NdCo10Si2 (P4/nmm)

The starting structure is that of DyNi10Si2 (P4/nmm), with Dy replaced by Nd, and Ni replaced by Co.

VASP relaxed the atoms and the lattice in PBE, with PBE PAW potentials (Si, Co, Nd_3), a 520 eV cutoff, Gaussian smearing of 0.1 eV and 3×3×6 k-points along the computed cell's own vectors. The spins are collinear and spin–orbit coupling is left out, so no moment has an orbital part. An atom's moment is the part within a sphere round it, so the atoms' moments needn't add up to the cell's. In a test, such moments on V to Ni lay typically 0.2 to 0.4 μB from measured ordered moments.

Computing times, on virtual CPUs of a shared Intel Xeon server
Method | k-points | Work | Runs | Total CPU time
PBE (VASP) | 3×3×6 | 1 cell of 26 atoms, relaxed | 2 | 61 min
A total includes any relaxation, mostly from another method's geometry, and further runs for band edges, spin states, other properties or references, whose cells and meshes can differ.

The 4f electrons of Nd are frozen in the core, as in Nd³⁺, so no computed moment includes theirs. By Hund's rules the free ion has 3.27 μB, from spin and orbit together, and a crystal's field can lower that. The PBE formation energy is against the pure elements, each relaxed by the same method, and has no fitted corrections. In a test on known compounds, such values lay typically 0.05 eV per atom from measured enthalpies, and over 0.18 in one case of ten. It doesn't show whether the crystal is stable against other compounds.

The crystal is tetragonal (P4/nmm). Its 26-atom cell in JSON:
{"lattice_angstrom": [[8.3351, 0.0, 0.0], [0.0, 8.3351, 0.0], [0.0, 0.0, 4.5916]], "species": ["Si", "Si", "Si", "Si", "Co", "Co", "Co", "Co", "Co", "Co", "Co", "Co", "Co", "Co", "Co", "Co", "Co", "Co", "Co", "Co", "Co", "Co", "Co", "Co", "Nd", "Nd"], "fractional": [[0.75, 0.75, 0.5], [0.25, 0.75, 0.5], [0.75, 0.25, 0.5], [0.25, 0.25, 0.5], [0.75, 0.25, 0.0], [0.75, 0.75, 0.0], [0.25, 0.25, 0.0], [0.25, 0.75, 0.0], [0.3599, 0.5, 0.2532], [0.0, 0.1401, 0.2532], [0.0, 0.8599, 0.2532], [0.6401, 0.5, 0.2532], [0.1401, 0.0, 0.7468], [0.8599, 0.0, 0.7468], [0.5, 0.3599, 0.7468], [0.5, 0.6401, 0.7468], [0.7687, 0.5, 0.7442], [0.0, 0.7313, 0.7442], [0.0, 0.2687, 0.7442], [0.2313, 0.5, 0.7442], [0.7313, 0.0, 0.2558], [0.2687, 0.0, 0.2558], [0.5, 0.7687, 0.2558], [0.5, 0.2313, 0.2558], [0.0, 0.5, 0.2376], [0.5, 0.0, 0.7624]]}

Spin moments in μB, without the 4f electrons of Nd, in the same order of atoms:
PBE: −0.04 −0.04 −0.04 −0.04 1.16 1.16 1.16 1.16 1.45 1.45 1.45 1.45 1.45 1.45 1.45 1.45 1.16 1.16 1.16 1.16 1.16 1.16 1.16 1.16 −0.17 −0.17

Property | Method and value
Net spin moment of the 26-atom cell, without the 4f electrons of Nd | PBE gives 24.17 μB
Formation energy | PBE gives −0.239 eV/atom
Volume | PBE gives 12.27 Å³ per atom

In PBE the state given has parallel spins, and no gap or one of under 0.1 eV. Its spins started with sizes of 2.5 μB on Co. The crystal was relaxed from a start with parallel spins. No other order was tried, so the true one is left open. The relaxation kept the symmetry of the atoms and their starting spins. Any distortions of under 0.02 Å were then averaged out.